Relaxed structures: HfVS4

In a sheet of HfVS4, every Hf atom was replaced by Zr, Mo or Sn. Each began in the structure of HfVS4, and the atoms and the in-plane lattice relaxed within its symmetry.

A sheet of ZrVS4, spin-polarized, relaxed in PBEsol:
6
Lattice="5.9176 0 0 0 3.4072 0 0 0 15.9849" pbc="T T F"
S 1.858 0 6.504
S 5.046 1.704 6.576
V 0 0 7.992
Zr 2.959 1.704 7.992
S 0.871 1.704 9.409
S 4.06 0 9.481

A sheet of MoVS4, unstable to distortion according to a learned potential, relaxed in PBEsol:
6
Lattice="5.409 0 0 0 3.1201 0 0 0 15.9425" pbc="T T F"
S 1.754 0 6.424
S 4.555 1.56 6.457
V 0 0 7.971
Mo 2.704 1.56 7.971
S 3.655 0 9.518
S 0.854 1.56 9.486

A sheet of MoVS4, held on the lattice of HfVS4, spin-polarized, relaxed in PBEsol:
6
Lattice="5.8945 0 0 0 3.3947 0 0 0 15.958" pbc="T T F"
S 1.931 0 6.552
S 4.951 1.697 6.59
V 0 0 7.979
Mo 2.947 1.697 7.979
S 3.963 0 9.406
S 0.943 1.697 9.368
